Tetragonal NbFe2Pt from first principles

NbFe2Pt was modelled from TaFe2Pt (P4/mmm) by replacing Ta by Nb.

PBEsol: plane-wave DFT (VASP), gave the structure
PET-OMat-S: machine-learned potential, relaxed for itself
MGGAC: meta-GGA DFT (VASP), at the PBEsol geometry

Computing times, on virtual CPUs of a shared Intel Xeon server
Method | k-points | One run
PBEsol (VASP) | 9×9×10 | not given
MGGAC (VASP) | 9×9×10 | not given
r2SCAN (GPAW) | 9×9×10 | 4.7 min on 8 CPUs
RPA@PBEsol (VASP) | n/a | not given
PET-OMat-S | n/a | under 1 s on 1 CPU
PBEsol+DMFT (w2dynamics) | 10×10×10 | not given
One run is the wall time to compute the 4-atom cell from scratch, at fixed geometry with those k-points, plus any analysis of its bands, orbitals and charges, which differs between methods. The RPA's time for a cell covers about twenty starts of its program, on the primitive cell and several k-meshes, which count as one run. DMFT's k-points and times are for primitive cells, which can have fewer atoms, and one run covers its bands and all the iterations of its loop.

The anisotropy is the energy with the spins across an axis, as a mean over such directions, less that with them along it. Here that axis is the crystal's main axis of symmetry. It is the spin-orbit part alone, with no dipolar or shape energy, for a perfectly ordered crystal at 0 K, from the magnetic force theorem on a finer k-mesh than the one listed (in the first method, 17×17×18). In tests on 17 metals, PBEsol gave the measured sign for 16, but came within a factor of two for only 10. MGGAC is a meta-GGA whose exchange comes from a model hole and depends on the kinetic energy density alone. Bulk NbFe2Pt (NbFe2Pt) was computed with parallel spins. At its relaxed geometry under PBEsol, the lower of two antiparallel starts ends about 25 meV per magnetic atom higher, and no other order was tried.

The crystal is tetragonal, P4/mmm (No. 123), with a = 3.809 Å, c = 3.651 Å. Its sites are Fe 2e (0, 1/2, 1/2); Nb 1a (0, 0, 0); Pt 1c (1/2, 1/2, 0).

At 0 K, PET-OMat-S finds no imaginary vibration in a supercell of 32 atoms. The RPA's numerical error is about 5 meV per atom in a crystal with a clear gap and 15 in one without (40 in a magnetic metal), or at times three times that, so it doesn't resolve smaller differences. Its formation energies count from magnetic elements whose own energies can be 0.1 to 0.2 eV per atom off. In RPA@PBEsol (VASP), at the PBEsol geometry and so with some strain energy, this crystal's formation energy from the elements is −0.246 eV/atom.

Formation energy (eV/atom): PBEsol gives −0.306, PET-OMat-S gives −0.255
Spin moment per atom (μB): PBEsol gives 0.68, MGGAC gives 0.72
Volume per atom (Å³): PBEsol gives 13.25, PET-OMat-S gives 13.96
Magnetocrystalline anisotropy (positive for an easy axis), in meV/atom: PBEsol gives 0.354

It has no band gap in PBEsol, and the states at the Fermi level are mainly Fe d. In GPAW, PBEsol gives a magnetocrystalline anisotropy (positive for an easy axis) of 0.389 meV/atom. Dynamical mean-field theory (PBEsol+DMFT in w2dynamics; U = 6.6 eV and J = 0.82 eV on Fe d; U = 3 eV and J = 0.48 eV on Nb d) describes the paramagnet at 600 K. Such results depend on U and J. The paramagnet is a Fermi liquid. It has a mass enhancement of 2.0 and unscreened d moments of up to 0.8 μB.